Relaxed structures: Sr2TiNbO6

Films of Sr2TiNbO6 with (100) faces were cut to different thicknesses. Each has the bulk's composition, and bare surfaces. Indices refer to the conventional cell of the ordered crystal (I4/m). On the cubic axes of the simpler crystal in which Ti and Nb aren't told apart, (100) is of the type {110}. The in-plane lattice was held at the bulk's, and all atoms relaxed.

The (100) surface of Sr2TiNbO6 (I4/m), 5.6 Å film, relaxed in PBE (Quantum ESPRESSO):
20
Lattice="8.0276 0 0 0 5.6417 0 0 0 18.3868" pbc="T T F"
O 4.014 3.883 6.631
O 0 1.002 6.93
Sr 2.004 5.255 7.495
Sr 6.023 5.255 7.495
Ti 4.014 2.82 8.032
O 1.949 2.7 8.126
O 6.079 2.7 8.126
O 4.014 0.842 8.218
Nb 0 2.387 8.186
O 0 4.457 8.942
O 4.014 4.005 9.444
Nb 4.014 0.433 10.2
O 0 1.979 10.169
O 2.065 0.121 10.261
O 5.963 0.121 10.261
Ti 0 0 10.355
Sr 2.009 3.208 10.892
Sr 6.018 3.208 10.892
O 4.014 1.819 11.457
O 0 4.579 11.756

The (100) surface of Sr2TiNbO6 (I4/m), 8.5 Å film, relaxed in PBE (Quantum ESPRESSO):
30
Lattice="8.0276 0 0 0 5.6417 0 0 0 21.2098" pbc="T T F"
O 0 1.113 6.758
O 4.014 4.465 6.795
O 2.011 2.801 7.787
O 6.016 2.801 7.787
Sr 2.027 5.608 7.756
Sr 6.001 5.608 7.756
Nb 0 2.619 7.867
Ti 4.014 3.03 7.861
O 4.014 1.152 8.908
O 0 4.458 8.89
O 0 1.666 9.508
O 4.014 3.96 9.481
Ti 0 0 10.605
O 1.986 0 10.605
Nb 4.014 0 10.605
O 6.042 0 10.605
Sr 2.018 2.821 10.605
Sr 6.01 2.821 10.605
O 4.014 1.682 11.729
O 0 3.976 11.702
O 0 1.184 12.32
O 4.014 4.489 12.302
Ti 4.014 2.612 13.349
Nb 0 3.023 13.343
O 2.011 2.84 13.423
O 6.016 2.84 13.423
Sr 2.027 0.034 13.454
Sr 6.001 0.034 13.454
O 4.014 1.176 14.415
O 0 4.528 14.452

The (100) surface of Sr2TiNbO6 (I4/m), 11.3 Å film, relaxed in PBE (Quantum ESPRESSO):
40
Lattice="8.0276 0 0 0 5.6417 0 0 0 24.0327" pbc="T T F"
O 0 1.115 6.76
O 4.014 4.468 6.783
O 2.001 2.819 7.777
O 6.027 2.819 7.777
Sr 2.035 5.609 7.766
Sr 5.992 5.609 7.766
Nb 0 2.604 7.886
Ti 4.014 3.049 7.871
O 4.014 1.2 8.896
O 0 4.443 8.887
O 0 1.654 9.501
O 4.014 3.988 9.466
Nb 4.014 0.069 10.604
Ti 0 5.568 10.615
O 1.992 5.639 10.584
O 6.036 5.639 10.584
Sr 2.02 2.836 10.66
Sr 6.007 2.836 10.66
O 4.014 1.654 11.819
O 0 4.009 11.804
O 0 1.167 12.214
O 4.014 4.454 12.229
Nb 0 2.752 13.428
O 2.022 2.824 13.449
O 6.006 2.824 13.449
Ti 4.014 2.895 13.418
Sr 1.993 5.626 13.372
Sr 6.034 5.626 13.372
O 4.014 1.167 14.532
O 0 4.475 14.567
O 0 1.621 15.136
O 4.014 4.019 15.145
Nb 4.014 0.217 16.146
Ti 0 5.414 16.162
O 2.013 0.002 16.256
O 6.015 0.002 16.256
Sr 1.979 2.853 16.267
Sr 6.049 2.853 16.267
O 4.014 1.706 17.273
O 0 3.994 17.25
